Relaxed structures: MoSi2

Biaxial strain was applied to MoSi2 in the (110) plane. Positive strain is tensile. The atoms and the rest of the lattice relaxed, so that the only stress is the imposed one.

MoSi2 (I4/mmm), -1.5% biaxial strain in the (110) plane, relaxed in PBE (Quantum ESPRESSO):
{"group": "Fmmm", "cell": {"a": 4.48, "b": 4.572, "c": 7.751}, "sites": [["Mo", "4a", 0, 0, 0], ["Si", "8i", 0, 0, 0.3347]]}

MoSi2 (I4/mmm), -0.75% biaxial strain in the (110) plane, relaxed in PBE (Quantum ESPRESSO):
{"group": "Fmmm", "cell": {"a": 4.514, "b": 4.56, "c": 7.81}, "sites": [["Mo", "4a", 0, 0, 0], ["Si", "8i", 0, 0, 0.3349]]}

MoSi2 (I4/mmm), +0.75% biaxial strain in the (110) plane, relaxed in PBE (Quantum ESPRESSO):
{"group": "Fmmm", "cell": {"a": 4.536, "b": 4.582, "c": 7.928}, "sites": [["Mo", "4a", 0, 0, 0], ["Si", "8i", 0, 0, 0.3353]]}

MoSi2 (I4/mmm), +1.5% biaxial strain in the (110) plane, relaxed in PBE (Quantum ESPRESSO):
{"group": "Fmmm", "cell": {"a": 4.525, "b": 4.616, "c": 7.987}, "sites": [["Mo", "4a", 0, 0, 0], ["Si", "8i", 0, 0, 0.3356]]}

MoSi2 (I4/mmm), +1.5% biaxial strain in the (110) plane, other dimensions held, relaxed in PBE (Quantum ESPRESSO):
{"group": "Fmmm", "cell": {"a": 4.548, "b": 4.616, "c": 7.987}, "sites": [["Mo", "4a", 0, 0, 0], ["Si", "8i", 0, 0, 0.3357]]}
